Relaxed structures: Mo3Ge

Hydrostatic pressure was applied to Mo3Ge. The atoms and the lattice relaxed at each pressure.

Mo3Ge (Pm-3n), at 1.5 GPa, relaxed in r2SCAN (VASP):
{"group": "Pm-3n", "cell": {"a": 4.931}, "sites": [["Ge", "2a", 0, 0, 0], ["Mo", "6c", 0, 0.5, 0.25]]}

Mo3Ge (Pm-3n), at 1.5 GPa, relaxed in PBEsol (GPAW):
{"group": "Pm-3n", "cell": {"a": 4.898}, "sites": [["Ge", "2a", 0, 0, 0], ["Mo", "6c", 0, 0.5, 0.25]]}

Mo3Ge (Pm-3n), at 1.5 GPa, relaxed in LDA (VASP):
{"group": "Pm-3n", "cell": {"a": 4.877}, "sites": [["Ge", "2a", 0, 0, 0], ["Mo", "6c", 0, 0.5, 0.25]]}

Mo3Ge (Pm-3n), at 3 GPa, relaxed in r2SCAN (VASP):
{"group": "Pm-3n", "cell": {"a": 4.922}, "sites": [["Ge", "2a", 0, 0, 0], ["Mo", "6c", 0, 0.5, 0.25]]}

Mo3Ge (Pm-3n), at 3 GPa, relaxed in PBEsol (GPAW):
{"group": "Pm-3n", "cell": {"a": 4.889}, "sites": [["Ge", "2a", 0, 0, 0], ["Mo", "6c", 0, 0.5, 0.25]]}

Mo3Ge (Pm-3n), at 3 GPa, relaxed in LDA (VASP):
{"group": "Pm-3n", "cell": {"a": 4.869}, "sites": [["Ge", "2a", 0, 0, 0], ["Mo", "6c", 0, 0.5, 0.25]]}

Mo3Ge (Pm-3n), at 4.5 GPa, relaxed in r2SCAN (VASP):
{"group": "Pm-3n", "cell": {"a": 4.912}, "sites": [["Ge", "2a", 0, 0, 0], ["Mo", "6c", 0, 0.5, 0.25]]}

Mo3Ge (Pm-3n), at 4.5 GPa, relaxed in PBEsol (GPAW):
{"group": "Pm-3n", "cell": {"a": 4.88}, "sites": [["Ge", "2a", 0, 0, 0], ["Mo", "6c", 0, 0.5, 0.25]]}

Mo3Ge (Pm-3n), at 4.5 GPa, relaxed in LDA (VASP):
{"group": "Pm-3n", "cell": {"a": 4.86}, "sites": [["Ge", "2a", 0, 0, 0], ["Mo", "6c", 0, 0.5, 0.25]]}

Mo3Ge (Pm-3n), at 6 GPa, relaxed in r2SCAN (VASP):
{"group": "Pm-3n", "cell": {"a": 4.904}, "sites": [["Ge", "2a", 0, 0, 0], ["Mo", "6c", 0, 0.5, 0.25]]}

Mo3Ge (Pm-3n), at 6 GPa, relaxed in PBEsol (GPAW):
{"group": "Pm-3n", "cell": {"a": 4.872}, "sites": [["Ge", "2a", 0, 0, 0], ["Mo", "6c", 0, 0.5, 0.25]]}

Mo3Ge (Pm-3n), at 6 GPa, relaxed in LDA (VASP):
{"group": "Pm-3n", "cell": {"a": 4.852}, "sites": [["Ge", "2a", 0, 0, 0], ["Mo", "6c", 0, 0.5, 0.25]]}
